Relaxed structures: WMo2ReSe8

Biaxial strain was applied to WMo2ReSe8 in the (010) plane. Positive strain is tensile. Indices refer to the conventional cell of the ordered crystal (Pmm2). The atoms and the rest of the lattice relaxed, so that the only stress is the imposed one.

WMo2ReSe8 (Pmm2), -2% biaxial strain in the (010) plane, relaxed in PBE+D3(BJ) (GPAW):
{"group": "Pmm2", "cell": {"a": 3.187, "b": 12.875, "c": 5.558}, "sites": [["Mo", "1b", 0, 0.5, 0.3343], ["Mo", "1c", 0.5, 0, 0.1882], ["Re", "1a", 0, 0, 0.6425], ["Se", "2g", 0, 0.1393, 0.3311], ["Se", "2g", 0, 0.3669, 0.667], ["Se", "2h", 0.5, 0.1273, 0.8345], ["Se", "2h", 0.5, 0.3673, 0.1675], ["W", "1d", 0.5, 0.5, 0.8348]]}

WMo2ReSe8 (Pmm2), -1% biaxial strain in the (010) plane, relaxed in PBE+D3(BJ) (GPAW):
{"group": "Pmm2", "cell": {"a": 3.219, "b": 12.808, "c": 5.615}, "sites": [["Mo", "1b", 0, 0.5, 0.3342], ["Mo", "1c", 0.5, 0, 0.1892], ["Re", "1a", 0, 0, 0.6417], ["Se", "2g", 0, 0.139, 0.331], ["Se", "2g", 0, 0.3673, 0.6671], ["Se", "2h", 0.5, 0.1265, 0.8345], ["Se", "2h", 0.5, 0.3676, 0.1674], ["W", "1d", 0.5, 0.5, 0.8349]]}

WMo2ReSe8 (Pmm2), +1% biaxial strain in the (010) plane, relaxed in PBE+D3(BJ) (GPAW):
{"group": "Pmm2", "cell": {"a": 3.284, "b": 12.679, "c": 5.728}, "sites": [["Mo", "1b", 0, 0.5, 0.3341], ["Mo", "1c", 0.5, 0, 0.1895], ["Re", "1a", 0, 0, 0.6416], ["Se", "2g", 0, 0.1378, 0.331], ["Se", "2g", 0, 0.3679, 0.6674], ["Se", "2h", 0.5, 0.1252, 0.834], ["Se", "2h", 0.5, 0.3681, 0.1674], ["W", "1d", 0.5, 0.5, 0.8352]]}

WMo2ReSe8 (Pmm2), +2% biaxial strain in the (010) plane, relaxed in PBE+D3(BJ) (GPAW):
{"group": "Pmm2", "cell": {"a": 3.317, "b": 12.611, "c": 5.785}, "sites": [["Mo", "1b", 0, 0.5, 0.3339], ["Mo", "1c", 0.5, 0, 0.1885], ["Re", "1a", 0, 0, 0.643], ["Se", "2g", 0, 0.1368, 0.3315], ["Se", "2g", 0, 0.3682, 0.6675], ["Se", "2h", 0.5, 0.1248, 0.8335], ["Se", "2h", 0.5, 0.3683, 0.1672], ["W", "1d", 0.5, 0.5, 0.8352]]}

WMo2ReSe8 (Pmm2), +2% biaxial strain in the (010) plane, other dimensions held, relaxed in PBE+D3(BJ) (GPAW):
{"group": "Pmm2", "cell": {"a": 3.317, "b": 12.746, "c": 5.785}, "sites": [["Mo", "1b", 0, 0.5, 0.3338], ["Mo", "1c", 0.5, 0, 0.189], ["Re", "1a", 0, 0, 0.6425], ["Se", "2g", 0, 0.1357, 0.3315], ["Se", "2g", 0, 0.3694, 0.6675], ["Se", "2h", 0.5, 0.1235, 0.8336], ["Se", "2h", 0.5, 0.3695, 0.1672], ["W", "1d", 0.5, 0.5, 0.8353]]}
